Trigonal Pb3HgSeTe3 from first principles

This crystal was derived from Cd3HgSeTe3 (R3m; itself made from Cd4SeTe3 by substitution) by replacing Cd by Pb.

Method
The geometry is from PBEsol (Quantum ESPRESSO, 45 Ry cutoff) under symmetry constraints. Single-point runs followed with the hybrid PBEsol0 (VASP). Values from the machine-learned potential PET-OMat-S follow a separate relaxation.

Computing times, on virtual CPUs of a shared server
Method | k-points | One run
PBEsol (Quantum ESPRESSO) | 6×6×6 | 2.3 min on 8 CPUs
revTPSS (VASP) | 6×6×6 | not given
PBEsol0 (VASP) | 3×3×3 | not given
PET-OMat-S | n/a | under 1 s on 1 CPU
One run is the wall time to compute the 8-atom cell from scratch, at fixed geometry with those k-points, plus any analysis of its bands, orbitals and charges, which differs between methods.

The cell's proportions changed by 22% as it relaxed. A machine-learned potential finds that this structure, once disturbed, distorts and gains at least 101 meV per atom. The PBEsol0 k-mesh misses a band edge, which was reached by a step of 0.57 eV along the PBEsol bands. Spin-orbit coupling is left out of the properties listed below, though the crystal holds Hg, Pb and Te.

Structure
The crystal is trigonal (R3m). Its primitive cell in fractional coordinates:
a, b, c = 4.536, 4.536, 18.284 Å; α, β, γ = 90°, 97.13°, 120°
Se 0.8896 0.9448 0.8345
Pb 0.5119 0.256 0.7679
Pb 0.9984 0.4992 0.4976
Pb 0.4843 0.7421 0.2264
Te 0.3896 0.1948 0.5844
Te 0.8756 0.4378 0.3134
Te 0.3594 0.6797 0.039
Hg 0.9912 0.9956 0.9868

Hg has 1 Se at 2.76 and 3 Te at 2.78 Å.

Properties
Property | Method and value
Band gap (eV) | PBEsol gives 0.54, PBEsol0 gives 1.59
Formation energy (eV/atom) | PBEsol gives −0.150, PET-OMat-S gives −0.259
Volume per atom (Å³) | PBEsol gives 40.31, PET-OMat-S gives 43.10

In PBEsol the gap is nearly direct; the valence edge is mainly Te p; the conduction edge is mainly Pb p.

Stability
At 0 K, PET-OMat-S finds a vibration that is very soft or unstable.